Relaxed structures: Ta2NbWC3

One point defect at a time was put into Ta2NbWC3: W-on-Ta antisite (3-fold site); Ta-on-W antisite. The perfect cell has 28 atoms. Its lattice was held, and the atoms relaxed.

Ta2NbWC3 (R3m), relaxed in PBEsol:
{"group": "R3m", "cell": {"a": 3.089, "c": 30.081}, "sites": [["C", "3a", 0, 0, 0.0839], ["C", "3a", 0, 0, 0.5044], ["C", "3a", 0, 0, 0.9939], ["Nb", "3a", 0, 0, 0.7944], ["Ta", "3a", 0, 0, 0.2112], ["Ta", "3a", 0, 0, 0.3726], ["W", "3a", 0, 0, 0.6245]]}

A neutral W-on-Ta antisite (3-fold site) in Ta2NbWC3 (R3m), 28-atom cell, relaxed in r2SCAN:
{"group": "R3m", "cell": {"a": 6.211, "c": 30.25}, "sites": [["C", "3a", 0, 0, 0.416], ["C", "3a", 0, 0, 0.5072], ["C", "3a", 0, 0, 0.9954], ["C", "9b", 0.0006, 0.5003, 0.4159], ["C", "9b", 0.0012, 0.5006, 0.9948], ["C", "9b", 0.1674, 0.3347, 0.8399], ["Nb", "3a", 0, 0, 0.7054], ["Nb", "9b", 0.1668, 0.3336, 0.0386], ["Ta", "3a", 0, 0, 0.1273], ["Ta", "9b", 0.0008, 0.5004, 0.1276], ["Ta", "9b", 0.1671, 0.3343, 0.6216], ["W", "3a", 0, 0, 0.2896], ["W", "3a", 0, 0, 0.875], ["W", "9b", 0.0026, 0.5013, 0.8764]]}

A neutral W-on-Ta antisite (3-fold site) in Ta2NbWC3 (R3m), 28-atom cell, relaxed in PBEsol:
{"group": "R3m", "cell": {"a": 6.179, "c": 30.081}, "sites": [["C", "3a", 0, 0, 0.0045], ["C", "3a", 0, 0, 0.4931], ["C", "3a", 0, 0, 0.584], ["C", "9b", 0.0014, 0.5007, 0.4938], ["C", "9b", 0.167, 0.334, 0.9175], ["C", "9b", 0.1674, 0.3347, 0.3385], ["Nb", "3a", 0, 0, 0.2946], ["Nb", "9b", 0.0002, 0.5001, 0.2946], ["Ta", "3a", 0, 0, 0.8727], ["Ta", "9b", 0.0011, 0.5005, 0.7115], ["Ta", "9b", 0.167, 0.334, 0.2058], ["W", "3a", 0, 0, 0.125], ["W", "3a", 0, 0, 0.7102], ["W", "9b", 0.1681, 0.3361, 0.4569]]}

A neutral Ta-on-W antisite in Ta2NbWC3 (R3m), 28-atom cell, relaxed in r2SCAN:
{"group": "R3m", "cell": {"a": 6.211, "c": 30.25}, "sites": [["C", "3a", 0, 0, 0.4161], ["C", "3a", 0, 0, 0.5061], ["C", "3a", 0, 0, 0.996], ["C", "9b", 0.0003, 0.5001, 0.416], ["C", "9b", 0.0006, 0.5003, 0.9958], ["C", "9b", 0.168, 0.336, 0.8391], ["Nb", "3a", 0, 0, 0.7055], ["Nb", "9b", 0.0006, 0.5003, 0.7054], ["Ta", "3a", 0, 0, 0.1273], ["Ta", "3a", 0, 0, 0.2884], ["Ta", "3a", 0, 0, 0.8764], ["Ta", "9b", 0.0001, 0.5, 0.1271], ["Ta", "9b", 0.001, 0.5005, 0.2893], ["W", "9b", 0.1668, 0.3336, 0.2086]]}

A neutral Ta-on-W antisite in Ta2NbWC3 (R3m), 28-atom cell, relaxed in PBEsol:
{"group": "R3m", "cell": {"a": 6.179, "c": 30.081}, "sites": [["C", "3a", 0, 0, 0.004], ["C", "3a", 0, 0, 0.4941], ["C", "3a", 0, 0, 0.584], ["C", "9b", 0.0026, 0.5013, 0.4945], ["C", "9b", 0.1668, 0.3337, 0.9174], ["C", "9b", 0.167, 0.334, 0.3375], ["Nb", "3a", 0, 0, 0.2945], ["Nb", "9b", 0.1669, 0.3338, 0.6278], ["Ta", "3a", 0, 0, 0.1235], ["Ta", "3a", 0, 0, 0.7114], ["Ta", "3a", 0, 0, 0.8727], ["Ta", "9b", 0.1667, 0.3334, 0.2062], ["Ta", "9b", 0.1672, 0.3344, 0.0439], ["W", "9b", 0.0001, 0.5001, 0.1246]]}
